Relaxed structures: TaNbC2

A uniaxial stress strained TaNbC2 along [11-20]. Positive strain is tensile. Indices refer to the conventional cell of the ordered crystal (R-3m). On the cubic axes of the simpler crystal in which Nb and Ta aren't told apart, [11-20] is of the type <110>. The atoms and the rest of the lattice relaxed, so that the only stress is the imposed one.

TaNbC2 (R-3m), +1% uniaxial strain along [11-20], relaxed in PBEsol (VASP):
{"group": "C2/m", "cell": {"a": 5.434, "b": 3.176, "c": 5.435, "beta": 109.61}, "sites": [["C", "4i", 0.2489, 0.5, 0.2467], ["Nb", "2d", 0, 0.5, 0.5], ["Ta", "2a", 0, 0, 0]]}

TaNbC2 (R-3m), +2% uniaxial strain along [11-20], relaxed in PBEsol (VASP):
{"group": "C2/m", "cell": {"a": 5.423, "b": 3.207, "c": 5.425, "beta": 109.74}, "sites": [["C", "4i", 0.2488, 0.5, 0.2468], ["Nb", "2d", 0, 0.5, 0.5], ["Ta", "2a", 0, 0, 0]]}

TaNbC2 (R-3m), +3% uniaxial strain along [11-20], relaxed in PBEsol (VASP):
{"group": "C2/m", "cell": {"a": 5.413, "b": 3.238, "c": 5.415, "beta": 109.88}, "sites": [["C", "4i", 0.2488, 0.5, 0.2468], ["Nb", "2d", 0, 0.5, 0.5], ["Ta", "2a", 0, 0, 0]]}

TaNbC2 (R-3m), +3% uniaxial strain along [11-20], other dimensions held, relaxed in PBEsol (VASP):
{"group": "C2/m", "cell": {"a": 5.446, "b": 3.238, "c": 5.446, "beta": 109.47}, "sites": [["C", "4i", 0.2487, 0.5, 0.2465], ["Nb", "2d", 0, 0.5, 0.5], ["Ta", "2a", 0, 0, 0]]}
